Crystal record: Pd3MoSe5 (R3)

This crystal was derived from Pt3TeSe5 (R3; itself made from PtSe2 by substitution) by replacing Pt by Pd, then replacing Te by Mo.

How was it computed?
PBEsol: plane-wave DFT (our DFT code), gave the structure
HSE06: hybrid DFT (VASP), at the PBEsol geometry

Computing times, on virtual CPUs of a shared Intel Xeon server
Method | k-points | One run
PBEsol (our DFT code) | 6×6×6 | 3 min on 1 CPU
HSE06 (VASP) | 6×6×6 | not given
One run is the wall time to compute the 9-atom cell from scratch, at fixed geometry with those k-points, plus any analysis of its bands, orbitals and charges, which differs between methods. HSE06 (VASP) takes its exact exchange from every second k-point along each axis.

An atom moved by 1.3 Å as the cell relaxed, so its bonds may not be those that it was built with. HSE06 tends to make a metal's bands too wide and its moments too large, so a GGA is often nearer to measurement. The density of states is a broadened average over interpolated bands, and can be 20% or more from the value at the Fermi level itself.

Where are the atoms?
Trigonal, R3 (No. 146, hexagonal axes), with a = 6.567 Å, c = 13.196 Å
Se 9b (0.3699, 0.0157, 0.2155), 3a (0, 0, 0.3901), 3a (0, 0, 0.7374)
Mo 3a (0, 0, 0.1948)
Pd 9b (0.2530, 0.2643, 0.0104)

What does the calculation predict?
Property | Method and value
Formation energy (eV/atom) | PBEsol gives −0.131
Volume per atom (Å³) | PBEsol gives 18.25
Bulk modulus (GPa) | PBEsol gives 95
Density of states at E_F (states/eV per atom) | PBEsol gives 0.52, HSE06 gives 0.33
Shear modulus (GPa) | PBEsol gives 17
Debye temperature from elasticity (K) | PBEsol gives 187
Highest phonon at Γ (cm⁻¹) | PBEsol gives 276

It has no band gap in PBEsol, and the states at the Fermi level are mainly Se p, Mo d and Pd d. It has none in HSE06 either. r2SCAN in our DFT code has no result, as its relaxation didn't settle in 14 steps. The hybrid HSE06 in our DFT code has no result, as its relaxation didn't settle in 14 steps.

What is known of its stability?
At 0 K, PBEsol finds no imaginary vibration at the zone centre.